Relaxed structures: Cu3NbSe2S2

One point defect at a time was put into Cu3NbSe2S2: Cu vacancy (site 2 of 2); Nb vacancy. The perfect cell has 32 atoms. Its lattice was held, and the atoms relaxed.

Cu3NbSe2S2 (Cmm2), relaxed in PBEsol (Quantum ESPRESSO):
{"group": "Cmm2", "cell": {"a": 7.65, "b": 7.909, "c": 5.496}, "sites": [["Cu", "2a", 0, 0, 0.5061], ["Cu", "4c", 0.25, 0.25, 0.988], ["Nb", "2a", 0, 0, 0.0016], ["S", "4e", 0, 0.2366, 0.7549], ["Se", "4d", 0.2377, 0.5, 0.2532]]}

A neutral Cu vacancy (site 2 of 2) in Cu3NbSe2S2 (Cmm2), 32-atom cell, relaxed in PBEsol (Quantum ESPRESSO):
{"group": "Fmm2", "cell": {"a": 15.299, "b": 15.817, "c": 10.991}, "sites": [["Cu", "4a", 0, 0, 0.7476], ["Cu", "8b", 0.25, 0.25, 0.2466], ["Cu", "16e", 0.1228, 0.1271, 0.0038], ["Cu", "16e", 0.1269, 0.1226, 0.5077], ["Nb", "4a", 0, 0, 0.0071], ["Nb", "4a", 0, 0, 0.4944], ["Nb", "8b", 0.25, 0.25, 0.4988], ["S", "8c", 0, 0.1172, 0.6213], ["S", "8c", 0, 0.1218, 0.119], ["S", "16e", 0.2479, 0.1322, 0.1221], ["Se", "8d", 0.1297, 0, 0.8759], ["Se", "8d", 0.1333, 0, 0.3771], ["Se", "16e", 0.1192, 0.2477, 0.373]]}

A neutral Nb vacancy in Cu3NbSe2S2 (Cmm2), 32-atom cell, spin-polarized, relaxed in PBEsol (Quantum ESPRESSO):
{"group": "Fmm2", "cell": {"a": 15.299, "b": 15.817, "c": 10.991}, "sites": [["Cu", "4a", 0, 0, 0.2328], ["Cu", "4a", 0, 0, 0.7551], ["Cu", "8b", 0.25, 0.25, 0.2463], ["Cu", "16e", 0.1189, 0.1202, 0.0084], ["Cu", "16e", 0.1252, 0.1247, 0.505], ["Nb", "4a", 0, 0, 0.4977], ["Nb", "8b", 0.25, 0.25, 0.4985], ["S", "8c", 0, 0.1133, 0.1183], ["S", "8c", 0, 0.1172, 0.6226], ["S", "16e", 0.2489, 0.1315, 0.1209], ["Se", "8d", 0.1201, 0, 0.8853], ["Se", "8d", 0.1307, 0, 0.3709], ["Se", "16e", 0.1187, 0.2489, 0.8736]]}
